Crystal record: Ca3SeC3 (P-6m2)

The starting structure is a calculated one from the Open Quantum Materials Database.

Our DFT code relaxed the cell in HSE06, with our DFT code's soft PAW datasets, plane waves to 420 eV, Gaussian smearing of 0.02 eV. A copy was also relaxed with r2SCAN (our DFT code) and the machine-learned potential MACE-MPA-0.

Computing times, on virtual CPUs of a shared AMD EPYC server
Method | k-points | One run
HSE06 (our DFT code) | 8×8×3 | 92 s on 2 CPUs
HSE06 (VASP) | 4×4×2 | not given
r2SCAN (our DFT code) | 8×8×3 | 29 s on 1 CPU
r2SCAN+D3(BJ)-ATM (our DFT code) | 8×8×3 | 16 s on 1 CPU
TASK (VASP) | 8×8×3 | not given
sX-LDA (VASP) | 4×4×2 | not given
MACE-MPA-0 | n/a | under 1 s on 1 CPU
One run is the wall time to compute the 7-atom cell from scratch, at fixed geometry with those k-points, plus any analysis of its bands, orbitals and charges, which differs between methods. Semilocal runs correct the energies, forces and stresses of HSE06 (VASP) for a coarse k-mesh, and a single run's time leaves them out.

The formation energy's elemental references include diamond-cubic C.

Property | Method and value
Band gap (eV) | HSE06 gives 1.93, r2SCAN gives 1.45
Formation energy (eV/atom) | HSE06 gives −0.663, r2SCAN gives −0.818, MACE-MPA-0 gives −0.671
Volume per atom (Å³) | HSE06 gives 19.02, r2SCAN gives 18.98, MACE-MPA-0 gives 19.08
Bulk modulus (GPa) | MACE-MPA-0 gives 62
Harmonic-mean electron mass (m_e) | r2SCAN gives 1.196
Harmonic-mean hole mass (m_e) | r2SCAN gives 0.67

In HSE06 the gap is indirect; the valence edge is mainly C p and Se p; the conduction edge is mainly Ca d and C p.

At 0 K, PBEsol in our DFT code finds no imaginary vibration at the zone centre.

data_Ca3SeC3
_symmetry_space_group_name_H-M 'P-6m2'
_symmetry_Int_Tables_number 187
_cell_length_a 4.079
_cell_length_b 4.079
_cell_length_c 9.241
_cell_angle_alpha 90
_cell_angle_beta 90
_cell_angle_gamma 120
loop_
_atom_site_label
_atom_site_fract_x
_atom_site_fract_y
_atom_site_fract_z
C1 0.6667 0.3333 0
C2 0.6667 0.3333 0.1433
Ca1 0 0 0
Ca2 0.3333 0.6667 0.305
Se1 0 0 0.5